Relaxed structures: Zr4S7Se

In a sheet of Zr4S7Se, one S atom in 21 (site 3 of 3) was replaced by P, Cl or I. All runs used one cell of 36 atoms, in which the atoms and the in-plane lattice relaxed.

A sheet of Zr4S7Se, relaxed in r2SCAN:
36
Lattice="-11.1198 6.42 0 0 -12.84 0 0 0 16.1048" pbc="T T F"
Se -4.635 -6.956 6.518
Se -8.342 -0.536 6.518
Se -0.928 -0.536 6.518
S -2.784 -10.167 6.713
S -8.342 -6.954 6.713
S -0.928 -6.954 6.713
S -10.193 -3.747 6.713
S -6.49 -3.747 6.713
S -2.78 -3.747 6.713
S -4.635 -0.534 6.713
S -10.197 2.673 6.713
S -6.486 2.673 6.713
Zr -0.928 -11.223 8.148
Zr -6.499 -8.032 8.148
Zr -2.771 -8.032 8.148
Zr -8.342 -4.816 8.132
Zr -4.635 -4.803 8.148
Zr -0.928 -4.816 8.132
Zr -10.206 -1.612 8.148
Zr -6.477 -1.612 8.148
Zr -2.793 -1.612 8.148
Zr -8.342 1.617 8.148
Zr -4.635 1.604 8.132
Zr -10.184 4.808 8.148
S -4.635 -9.088 9.563
S -0.928 -9.096 9.575
S -10.202 -5.89 9.563
S -6.481 -5.89 9.563
S -2.789 -5.89 9.563
S -8.342 -2.668 9.563
S -4.635 -2.676 9.575
S -0.928 -2.668 9.563
S -10.188 0.53 9.563
S -6.495 0.53 9.563
S -2.774 0.53 9.563
S -8.342 3.744 9.575

A sheet of Zr4S7Se, relaxed in PBEsol:
36
Lattice="-10.9358 6.3138 0 0 -12.6276 0 0 0 16.1048" pbc="T T F"
Se -4.558 -6.841 6.503
Se -8.204 -0.527 6.503
Se -0.913 -0.527 6.503
S -2.739 -10 6.7
S -8.204 -6.837 6.7
S -0.913 -6.837 6.7
S -10.023 -3.686 6.7
S -6.384 -3.686 6.7
S -2.733 -3.686 6.7
S -4.558 -0.524 6.7
S -10.029 2.628 6.7
S -6.378 2.628 6.7
Zr -0.913 -11.038 8.149
Zr -6.392 -7.899 8.149
Zr -2.725 -7.899 8.149
Zr -8.204 -4.736 8.132
Zr -4.558 -4.724 8.149
Zr -0.913 -4.736 8.132
Zr -10.037 -1.586 8.149
Zr -6.37 -1.586 8.149
Zr -2.746 -1.586 8.149
Zr -8.204 1.59 8.149
Zr -4.558 1.577 8.132
Zr -10.016 4.728 8.149
S -4.558 -8.937 9.577
S -0.913 -8.946 9.586
S -10.033 -5.793 9.577
S -6.374 -5.793 9.577
S -2.743 -5.793 9.577
S -8.204 -2.623 9.577
S -4.558 -2.632 9.586
S -0.913 -2.623 9.577
S -10.019 0.521 9.577
S -6.388 0.521 9.577
S -2.728 0.521 9.577
S -8.204 3.682 9.586

A sheet of Zr4S7Se, relaxed in HSE06:
36
Lattice="-11.0691 6.3907 0 0 -12.7815 0 0 0 16.1048" pbc="T T F"
Se -4.614 -6.924 6.518
Se -8.304 -0.534 6.518
Se -0.924 -0.534 6.518
S -2.771 -10.121 6.715
S -8.304 -6.922 6.715
S -0.924 -6.922 6.715
S -10.147 -3.73 6.715
S -6.46 -3.73 6.715
S -2.767 -3.73 6.715
S -4.614 -0.531 6.715
S -10.15 2.661 6.715
S -6.457 2.661 6.715
Zr -0.924 -11.172 8.148
Zr -6.47 -7.996 8.148
Zr -2.758 -7.996 8.148
Zr -8.304 -4.794 8.132
Zr -4.614 -4.782 8.148
Zr -0.924 -4.794 8.132
Zr -10.159 -1.605 8.148
Zr -6.448 -1.605 8.148
Zr -2.78 -1.605 8.148
Zr -8.304 1.609 8.148
Zr -4.614 1.597 8.132
Zr -10.138 4.786 8.148
S -0.924 -9.055 9.574
S -4.614 -9.047 9.562
S -10.155 -5.863 9.562
S -6.452 -5.863 9.562
S -2.776 -5.863 9.562
S -8.304 -2.656 9.562
S -4.614 -2.664 9.574
S -0.924 -2.656 9.562
S -10.141 0.528 9.562
S -6.466 0.528 9.562
S -2.762 0.528 9.562
S -8.304 3.727 9.574

P substituting for S (site 3 of 3) in a sheet of Zr4S7Se, 1 in 21, relaxed in r2SCAN:
36
Lattice="-11.0918 6.4039 0 0 -12.8078 0 0 0 16.1048" pbc="T T F"
Se -4.625 -6.937 6.504
Se -8.319 -0.534 6.504
Se -0.926 -0.537 6.504
S -2.79 -10.149 6.698
S -8.319 -6.939 6.702
S -0.926 -6.92 6.698
S -10.154 -3.746 6.698
S -6.471 -3.738 6.702
S -2.774 -3.735 6.702
S -4.625 -0.535 6.702
S -10.17 2.669 6.702
S -6.473 2.666 6.702
Zr -6.475 -8.015 8.147
Zr -8.324 -4.802 8.13
Zr -4.617 -4.797 8.147
Zr -0.926 -4.808 8.13
Zr -6.469 -1.612 8.147
Zr -2.784 -1.6 8.147
Zr -8.327 1.607 8.147
Zr -4.62 1.602 8.13
Zr -10.159 4.804 8.147
Zr -0.926 -11.151 8.166
Zr -2.725 -8.034 8.166
Zr -10.219 -1.63 8.166
S -4.632 -9.074 9.569
S -10.164 -5.878 9.569
S -6.46 -5.878 9.563
S -2.778 -5.863 9.569
S -8.312 -2.67 9.569
S -4.623 -2.669 9.577
S -0.926 -2.655 9.563
S -10.166 0.541 9.569
S -6.484 0.525 9.563
S -2.78 0.526 9.569
S -8.321 3.735 9.577
P -0.926 -9.073 9.65

P substituting for S (site 3 of 3) in a sheet of Zr4S7Se, 1 in 21, relaxed in PBEsol:
36
Lattice="-10.8983 6.2922 0 0 -12.5843 0 0 0 16.1048" pbc="T T F"
Se -4.541 -6.819 6.489
Se -8.178 -0.527 6.489
Se -0.91 -0.523 6.489
S -2.744 -9.974 6.681
S -8.173 -6.819 6.686
S -0.91 -6.797 6.681
S -9.975 -3.681 6.681
S -6.356 -3.673 6.686
S -2.726 -3.668 6.686
S -4.545 -0.527 6.686
S -9.992 2.624 6.686
S -6.362 2.619 6.686
Zr -6.36 -7.877 8.15
Zr -8.179 -4.718 8.128
Zr -4.534 -4.714 8.15
Zr -0.91 -4.724 8.128
Zr -6.358 -1.585 8.15
Zr -2.737 -1.569 8.15
Zr -8.185 1.579 8.15
Zr -4.54 1.574 8.128
Zr -9.982 4.723 8.15
Zr -0.91 -10.961 8.165
Zr -2.682 -7.892 8.165
Zr -10.036 -1.599 8.165
S -4.549 -8.919 9.586
S -9.985 -5.773 9.586
S -6.347 -5.776 9.578
S -2.726 -5.761 9.586
S -8.169 -2.626 9.586
S -4.543 -2.623 9.593
S -0.91 -2.609 9.578
S -9.992 0.531 9.586
S -6.371 0.516 9.578
S -2.733 0.52 9.586
S -8.175 3.669 9.593
P -0.91 -8.915 9.656

Cl substituting for S (site 3 of 3) in a sheet of Zr4S7Se, 1 in 21, relaxed in r2SCAN:
36
Lattice="-11.0936 6.4049 0 0 -12.8098 0 0 0 16.1048" pbc="T T F"
Se -4.666 -6.915 6.486
Se -0.926 -0.584 6.486
Se -8.28 -0.51 6.486
S -2.765 -10.136 6.698
S -0.926 -6.951 6.698
S -8.323 -6.947 6.723
S -10.181 -3.731 6.698
S -6.467 -3.732 6.723
S -2.782 -3.735 6.723
S -4.623 -0.542 6.723
S -10.164 2.67 6.723
S -6.479 2.673 6.723
Zr -0.926 -11.316 8.037
Zr -2.867 -7.954 8.037
Zr -10.079 -1.549 8.037
Zr -8.329 -4.8 8.136
Zr -0.926 -4.813 8.136
Zr -4.617 1.605 8.136
Zr -6.514 -8.008 8.182
Zr -4.644 -4.768 8.182
Zr -6.432 -1.603 8.182
Zr -2.797 -1.637 8.182
Zr -8.302 1.637 8.182
Zr -10.149 4.767 8.182
Cl -0.926 -9.075 9.591
S -4.593 -9.045 9.557
S -10.212 -5.86 9.557
S -6.487 -5.864 9.594
S -2.785 -5.913 9.557
S -4.624 -2.67 9.642
S -0.926 -2.686 9.594
S -8.352 -2.64 9.557
S -10.161 0.492 9.557
S -6.459 0.541 9.594
S -2.734 0.545 9.557
S -8.322 3.735 9.642

Cl substituting for S (site 3 of 3) in a sheet of Zr4S7Se, 1 in 21, relaxed in PBEsol:
36
Lattice="-10.9044 6.2957 0 0 -12.5913 0 0 0 16.1048" pbc="T T F"
Se -4.592 -6.794 6.475
Se -0.91 -0.58 6.475
Se -8.133 -0.499 6.475
S -2.72 -9.965 6.679
S -8.182 -6.829 6.709
S -0.91 -6.83 6.679
S -10.005 -3.669 6.679
S -6.356 -3.668 6.709
S -2.736 -3.671 6.709
S -4.543 -0.534 6.709
S -9.989 2.625 6.709
S -6.369 2.628 6.709
Zr -0.91 -11.116 8.04
Zr -2.812 -7.822 8.04
Zr -9.913 -1.526 8.04
Zr -8.187 -4.718 8.133
Zr -0.91 -4.731 8.133
Zr -4.538 1.577 8.133
Zr -6.402 -7.87 8.185
Zr -4.565 -4.689 8.185
Zr -6.323 -1.575 8.185
Zr -2.747 -1.609 8.185
Zr -8.16 1.607 8.185
Zr -9.978 4.686 8.185
S -4.513 -8.891 9.57
Cl -0.91 -8.92 9.591
S -10.038 -5.758 9.57
S -6.379 -5.762 9.61
S -2.736 -5.814 9.57
S -8.212 -2.596 9.57
S -0.91 -2.643 9.61
S -9.989 0.482 9.57
S -6.346 0.533 9.61
S -2.687 0.537 9.57
S -4.545 -2.624 9.656
S -8.18 3.671 9.656

Cl substituting for S (site 3 of 3) in a sheet of Zr4S7Se, 1 in 21, relaxed in HSE06:
36
Lattice="-11.0386 6.3732 0 0 -12.7463 0 0 0 16.1048" pbc="T T F"
Se -4.643 -6.881 6.485
Se -0.922 -0.581 6.485
Se -8.238 -0.508 6.485
S -2.751 -10.086 6.699
S -8.282 -6.913 6.724
S -0.922 -6.917 6.699
S -10.131 -3.713 6.699
S -6.435 -3.714 6.724
S -2.769 -3.716 6.724
S -4.6 -0.54 6.724
S -10.113 2.657 6.724
S -6.447 2.659 6.724
Zr -0.922 -11.26 8.04
Zr -2.853 -7.914 8.04
Zr -10.029 -1.541 8.04
Zr -8.287 -4.777 8.134
Zr -0.922 -4.788 8.134
Zr -4.595 1.596 8.134
Zr -6.482 -7.968 8.182
Zr -4.621 -4.745 8.182
Zr -6.4 -1.595 8.182
Zr -2.783 -1.63 8.182
Zr -8.261 1.628 8.182
Zr -10.099 4.743 8.182
S -4.571 -9.001 9.556
Cl -0.922 -9.03 9.589
S -2.771 -5.884 9.556
S -10.161 -5.831 9.556
S -6.457 -5.834 9.593
S -4.601 -2.656 9.643
S -0.922 -2.675 9.593
S -8.311 -2.628 9.556
S -10.11 0.49 9.556
S -6.425 0.539 9.593
S -2.721 0.542 9.556
S -8.281 3.717 9.643

I substituting for S (site 3 of 3) in a sheet of Zr4S7Se, 1 in 21, relaxed in r2SCAN:
36
Lattice="-11.1303 6.4261 0 0 -12.8521 0 0 0 16.1048" pbc="T T F"
Se -4.669 -6.945 6.472
Se -0.929 -0.571 6.472
Se -8.319 -0.519 6.472
S -8.359 -6.956 6.688
S -2.783 -3.761 6.688
S -6.505 -3.745 6.688
S -4.63 -0.53 6.688
S -10.206 2.665 6.688
S -6.484 2.681 6.688
S -2.74 -10.15 6.761
S -0.929 -7.013 6.761
S -10.249 -3.724 6.761
Zr -0.929 -11.384 8.084
Zr -6.545 -8.031 8.133
Zr -2.903 -7.965 8.084
Zr -8.355 -4.817 8.125
Zr -4.667 -4.778 8.133
Zr -0.929 -4.827 8.125
Zr -2.808 -1.653 8.133
Zr -6.444 -1.605 8.133
Zr -10.086 -1.539 8.084
Zr -8.322 1.648 8.133
Zr -4.634 1.609 8.125
Zr -10.181 4.774 8.133
S -4.667 -9.081 9.548
S -10.211 -5.928 9.548
S -2.819 -5.879 9.548
S -8.322 -2.655 9.548
S -10.17 0.547 9.548
S -2.777 0.499 9.548
S -6.502 -5.887 9.553
S -4.639 -2.679 9.59
S -0.929 -2.688 9.553
S -6.486 0.539 9.553
S -8.349 3.748 9.59
I -0.929 -9.105 10.125

I substituting for S (site 3 of 3) in a sheet of Zr4S7Se, 1 in 21, relaxed in PBEsol:
36
Lattice="-10.9389 6.3156 0 0 -12.6312 0 0 0 16.1048" pbc="T T F"
Se -4.595 -6.823 6.461
Se -0.913 -0.568 6.461
Se -8.171 -0.507 6.461
S -2.697 -9.978 6.735
S -0.913 -6.888 6.735
S -8.215 -6.837 6.677
S -10.068 -3.663 6.735
S -6.392 -3.68 6.677
S -2.736 -3.696 6.677
S -4.551 -0.522 6.677
S -10.029 2.62 6.677
S -6.373 2.636 6.677
Zr -0.913 -11.178 8.079
Zr -6.43 -7.893 8.139
Zr -2.845 -7.833 8.079
Zr -8.21 -4.735 8.124
Zr -4.585 -4.698 8.139
Zr -0.913 -4.743 8.124
Zr -6.336 -1.578 8.139
Zr -2.758 -1.622 8.139
Zr -9.921 -1.517 8.079
Zr -8.18 1.618 8.139
Zr -4.555 1.58 8.124
Zr -10.007 4.694 8.139
S -4.581 -8.926 9.562
S -10.037 -5.82 9.562
S -6.392 -5.785 9.572
S -2.766 -5.783 9.562
S -8.185 -2.611 9.562
S -4.56 -2.632 9.609
S -0.913 -2.644 9.572
S -10 0.533 9.562
S -6.373 0.531 9.572
S -2.728 0.496 9.562
S -8.206 3.683 9.609
I -0.913 -8.948 10.102

I substituting for S (site 3 of 3) in a sheet of Zr4S7Se, 1 in 21, relaxed in HSE06:
36
Lattice="-11.0743 6.3938 0 0 -12.7875 0 0 0 16.1048" pbc="T T F"
Se -4.646 -6.91 6.471
Se -0.925 -0.569 6.471
Se -8.277 -0.516 6.471
S -8.316 -6.921 6.69
S -6.472 -3.726 6.69
S -2.769 -3.741 6.69
S -4.607 -0.527 6.69
S -10.154 2.652 6.69
S -6.452 2.667 6.69
S -2.728 -10.1 6.758
S -0.925 -6.976 6.758
S -10.195 -3.706 6.758
Zr -0.925 -11.325 8.083
Zr -6.512 -7.991 8.134
Zr -2.887 -7.926 8.083
Zr -8.313 -4.793 8.125
Zr -4.643 -4.754 8.134
Zr -0.925 -4.802 8.125
Zr -6.412 -1.597 8.134
Zr -2.793 -1.644 8.134
Zr -10.036 -1.532 8.083
Zr -8.281 1.64 8.134
Zr -4.611 1.6 8.125
Zr -10.13 4.75 8.134
S -4.641 -9.035 9.548
S -10.161 -5.896 9.548
S -2.804 -5.852 9.548
S -8.282 -2.641 9.548
S -10.12 0.542 9.548
S -2.762 0.498 9.548
S -6.471 -5.857 9.554
S -4.616 -2.665 9.593
S -0.925 -2.676 9.554
S -6.452 0.537 9.554
S -8.307 3.729 9.593
I -0.925 -9.059 10.113
